Relaxed structures: Mg3Zn5S8

One point defect at a time was put into Mg3Zn5S8: Mg vacancy (site 3 of 3); S vacancy (site 6 of 8); Zn vacancy (site 5 of 5). The perfect cell has 32 atoms. Its lattice was held, and the atoms relaxed.

Mg3Zn5S8 (Pm), relaxed in r2SCAN (VASP):
{"group": "Pm", "cell": {"a": 6.719, "b": 3.872, "c": 12.698, "beta": 90.01}, "sites": [["Mg", "1a", 0.1655, 0, 0.7487], ["Mg", "1a", 0.5, 0, 0.0046], ["Mg", "1b", 0.6689, 0.5, 0.7462], ["S", "1a", 0.1669, 0, 0.5552], ["S", "1a", 0.4998, 0, 0.3105], ["S", "1a", 0.5009, 0, 0.8135], ["S", "1a", 0.8417, 0, 0.0672], ["S", "1b", 0.3248, 0.5, 0.0693], ["S", "1b", 0.6675, 0.5, 0.5536], ["S", "1b", 0.9987, 0.5, 0.3117], ["S", "1b", 0.9996, 0.5, 0.8202], ["Zn", "1a", 0.5001, 0, 0.4946], ["Zn", "1a", 0.834, 0, 0.2516], ["Zn", "1b", 0.0005, 0.5, 0.0054], ["Zn", "1b", 0.0006, 0.5, 0.495], ["Zn", "1b", 0.3304, 0.5, 0.2528]]}

Mg3Zn5S8 (Pm), relaxed in PBEsol (VASP):
{"group": "Pm", "cell": {"a": 6.69, "b": 3.858, "c": 12.662, "beta": 90.0}, "sites": [["Mg", "1a", 0.6689, 0, 0.2545], ["Mg", "1b", 0.1647, 0.5, 0.2518], ["Mg", "1b", 0.4999, 0.5, 0.9948], ["S", "1a", 0.3231, 0, 0.9297], ["S", "1a", 0.6671, 0, 0.4477], ["S", "1a", 0.9992, 0, 0.1785], ["S", "1a", 0.9995, 0, 0.6883], ["S", "1b", 0.1666, 0.5, 0.446], ["S", "1b", 0.5005, 0.5, 0.1863], ["S", "1b", 0.501, 0.5, 0.6898], ["S", "1b", 0.8428, 0.5, 0.9321], ["Zn", "1a", 0.0002, 0, 0.5054], ["Zn", "1a", 0.3315, 0, 0.7468], ["Zn", "1a", 0.9997, 0, 0.9942], ["Zn", "1b", 0.4998, 0.5, 0.5061], ["Zn", "1b", 0.8356, 0.5, 0.7482]]}

A neutral Mg vacancy (site 3 of 3) in Mg3Zn5S8 (Pm), 32-atom cell, spin-polarized, relaxed in r2SCAN (VASP):
31
Lattice="0 -7.7449 0 6.7194 -3.8724 -0.0005 -0.0009 3.8724 12.6982" pbc="T T T"
Zn 0.022 -3.82 0.032
Mg 3.32 -1.936 0.043
Zn 0.022 -0.053 0.032
S 3.352 -5.809 2.178
S 0.016 -3.86 2.335
S 0.016 -0.012 2.335
S 3.353 -1.936 2.431
Mg 5.518 -5.809 3.147
Mg 5.615 -9.681 3.199
Mg 2.279 -7.67 3.186
Mg 2.279 -3.947 3.186
S 5.59 -5.809 5.63
S 2.245 -3.876 5.659
S 5.596 -1.936 5.66
S 2.245 0.004 5.659
Zn 3.36 -5.809 6.413
Zn 0.005 -3.865 6.379
Zn 3.353 -1.936 6.415
Zn 0.005 -0.007 6.379
S 0.002 -3.878 8.719
S 0.002 0.005 8.719
S 3.355 -5.809 8.756
S 3.341 -1.936 8.788
Zn 4.497 -3.872 9.49
Zn 1.078 -1.936 9.502
Zn 4.497 -0.001 9.49
Zn 1.109 1.936 9.483
S 4.621 -3.98 11.808
S 0.874 -1.936 11.831
S 4.621 0.107 11.808
S 1.072 1.936 11.843

A neutral Mg vacancy (site 3 of 3) in Mg3Zn5S8 (Pm), 32-atom cell, spin-polarized, relaxed in PBEsol (VASP) (doubtful):
31
Lattice="0 -7.7156 0 6.6901 -3.8578 0 0 3.8578 12.6621" pbc="T T T"
S 3.322 -5.787 2.175
S 0.006 -3.846 2.275
S 0.006 -0.012 2.275
S 3.345 -1.929 2.379
Mg 5.499 -5.787 3.125
Mg 5.596 -9.644 3.178
Mg 2.251 -7.658 3.167
Mg 2.251 -3.915 3.167
S 5.568 -5.787 5.628
S 2.233 -3.867 5.657
S 5.575 -1.929 5.654
S 2.233 0.01 5.657
Zn 3.352 -5.787 6.421
Zn 0.001 -3.852 6.383
Zn 3.338 -1.929 6.394
Zn 0.001 -0.006 6.383
S 0.008 -3.859 8.714
S 3.333 -1.929 8.736
S 0.008 0.001 8.714
S 3.36 -5.787 8.761
Zn 4.485 -3.841 9.523
Zn 1.1 -1.929 9.522
Zn 4.485 -0.017 9.523
Zn 1.11 1.929 9.485
S 4.527 -3.769 11.804
S 0.968 -1.929 11.821
S 4.527 -0.089 11.804
S 1.085 1.929 11.811
Mg 3.396 -5.787 12.62
Zn 6.673 -3.832 12.613
Zn 6.673 -0.026 12.613

A neutral S vacancy (site 6 of 8) in Mg3Zn5S8 (Pm), 32-atom cell, relaxed in r2SCAN (VASP):
31
Lattice="0 -7.7449 0 6.7194 -3.8724 -0.0005 -0.0009 3.8724 12.6982" pbc="T T T"
Mg 3.42 -5.809 0.009
S 0.057 -3.86 2.322
S 3.41 -1.936 2.334
S 0.057 -0.012 2.322
S 3.535 -5.809 2.473
Mg 5.652 -9.681 3.238
Mg 2.304 -7.735 3.204
Mg 2.304 -3.882 3.204
Mg 5.78 -5.809 3.437
S 2.238 -3.797 5.649
S 2.238 -0.076 5.649
S 5.72 -1.936 5.669
Zn 6.62 -7.234 6.249
Zn 6.62 -4.384 6.249
Zn 3.535 -1.936 6.413
Zn 2.75 -5.809 6.565
S 6.685 -7.688 8.635
S 6.685 -3.93 8.635
S 3.303 -5.809 8.77
S 3.34 -1.936 8.753
Zn 0.994 1.936 9.432
Zn 4.492 -3.855 9.468
Zn 1.08 -1.936 9.534
Zn 4.492 -0.017 9.468
S 4.55 -3.875 11.808
S 4.55 0.003 11.808
S 1.037 1.936 11.794
S 1.102 -1.936 11.891
Mg 3.345 -5.809 12.602
Zn 0 -3.878 12.656
Zn 0 0.005 12.656

A neutral S vacancy (site 6 of 8) in Mg3Zn5S8 (Pm), 32-atom cell, relaxed in PBEsol (VASP):
31
Lattice="0 -7.7156 0 6.6901 -3.8578 0 0 3.8578 12.6621" pbc="T T T"
Mg 3.409 -5.787 0.017
S 0.042 -3.834 2.304
S 3.385 -1.929 2.32
S 0.042 -0.024 2.304
S 3.537 -5.787 2.475
Mg 5.623 -9.644 3.221
Mg 2.283 -7.699 3.191
Mg 2.283 -3.874 3.191
Mg 5.763 -5.787 3.51
S 2.228 -3.784 5.642
S 2.228 -0.074 5.642
S 5.691 -1.929 5.665
Zn 6.596 -7.271 6.232
Zn 6.596 -4.303 6.232
Zn 3.501 -1.929 6.402
Zn 2.785 -5.787 6.545
S 6.657 -7.659 8.604
S 6.657 -3.914 8.604
S 3.323 -1.929 8.728
S 3.294 -5.787 8.754
Zn 4.475 -3.839 9.439
Zn 4.475 -0.019 9.439
Zn 0.991 1.929 9.397
Zn 1.076 -1.929 9.503
S 1.02 1.929 11.745
S 4.54 -3.86 11.762
S 1.093 -1.929 11.849
S 4.54 0.002 11.762
Mg 3.325 -5.787 12.553
Zn 0.005 -3.862 12.618
Zn 0.005 0.005 12.618

A neutral Zn vacancy (site 5 of 5) in Mg3Zn5S8 (Pm), 32-atom cell, spin-polarized, relaxed in r2SCAN (VASP):
31
Lattice="0 -7.7449 0 6.7194 -3.8724 -0.0005 -0.0009 3.8724 12.6982" pbc="T T T"
S 0.015 -3.884 2.262
S 0.015 0.011 2.262
S 3.371 -5.809 2.391
S 3.365 -1.936 2.357
Mg 5.614 -9.681 3.183
Mg 2.23 -7.753 3.223
Mg 5.645 -5.809 3.164
Mg 2.23 -3.865 3.223
S 5.799 -5.809 5.614
S 2.173 -3.767 5.672
S 5.595 -1.936 5.654
S 2.173 -0.105 5.672
Zn 6.713 -7.773 6.462
Zn 6.713 -3.844 6.462
Zn 3.373 -1.936 6.464
S 3.332 -5.809 8.712
S 6.7 -7.751 8.769
S 6.7 -3.866 8.769
S 3.35 -1.936 8.781
Zn 4.45 -3.909 9.476
Zn 1.096 -1.936 9.489
Zn 4.45 0.037 9.476
Zn 1.132 1.936 9.489
S 4.531 -3.873 11.815
S 1.069 -1.936 11.836
S 4.531 0 11.815
S 1.06 1.936 11.839
Zn 6.716 -7.738 12.611
Mg 3.355 -5.809 12.628
Zn 6.716 -3.879 12.611
Mg 3.357 -1.936 12.651

A neutral Zn vacancy (site 5 of 5) in Mg3Zn5S8 (Pm), 32-atom cell, spin-polarized, relaxed in PBEsol (VASP):
31
Lattice="0 -7.7156 0 6.6901 -3.8578 0 0 3.8578 12.6621" pbc="T T T"
S 0.016 -3.861 2.253
S 0.016 0.003 2.253
S 3.35 -5.787 2.363
S 3.341 -1.929 2.361
Mg 5.59 -9.644 3.194
Mg 5.604 -5.787 3.207
Mg 2.222 -7.714 3.265
Mg 2.222 -3.86 3.265
S 5.649 -5.787 5.653
S 2.216 -3.84 5.708
S 5.574 -1.929 5.665
S 2.216 -0.018 5.708
Zn 0.015 -3.841 6.392
Zn 3.315 -1.929 6.398
Zn 0.015 -0.016 6.392
S 6.68 -7.718 8.719
S 3.319 -5.787 8.7
S 6.68 -3.855 8.719
S 3.337 -1.929 8.737
Zn 4.448 -3.884 9.425
Zn 4.448 0.026 9.425
Zn 1.112 1.929 9.448
Zn 1.094 -1.929 9.461
S 4.525 -3.862 11.754
S 1.053 -1.929 11.793
S 4.525 0.005 11.754
S 1.044 1.929 11.788
Mg 3.339 -5.787 12.599
Zn 0 -3.851 12.586
Mg 3.346 -1.929 12.602
Zn 0 -0.007 12.586
